Relaxed structures: PdO2

In PdO2, every O atom was replaced by N, F or S. Each began in the structure of PdO2, and the atoms and the lattice relaxed within its symmetry.

PdN2 (I41/amd), relaxed in PBE (VASP):
{"group": "I4_1/amd", "origin": 2, "cell": {"a": 3.935, "c": 9.845}, "sites": [["N", "8e", 0, 0.25, 0.0814], ["Pd", "4a", 0, 0.25, 0.875]]}

PdF2 (I41/amd), relaxed in PBE (VASP):
{"group": "I4_1/amd", "origin": 2, "cell": {"a": 4.419, "c": 9.627}, "sites": [["F", "8e", 0, 0.25, 0.0945], ["Pd", "4a", 0, 0.25, 0.875]]}

PdS2 (I41/amd), unstable to distortion according to a learned potential, relaxed in PBE (VASP):
{"group": "I4_1/amd", "origin": 2, "cell": {"a": 4.656, "c": 12.196}, "sites": [["Pd", "4a", 0, 0.25, 0.875], ["S", "8e", 0, 0.25, 0.0674]]}

PdF2 (I41/amd), held on the lattice of PdO2, relaxed in PBE (VASP):
{"group": "I4_1/amd", "origin": 2, "cell": {"a": 3.979, "c": 9.77}, "sites": [["F", "8e", 0, 0.25, 0.1536], ["Pd", "4a", 0, 0.25, 0.875]]}
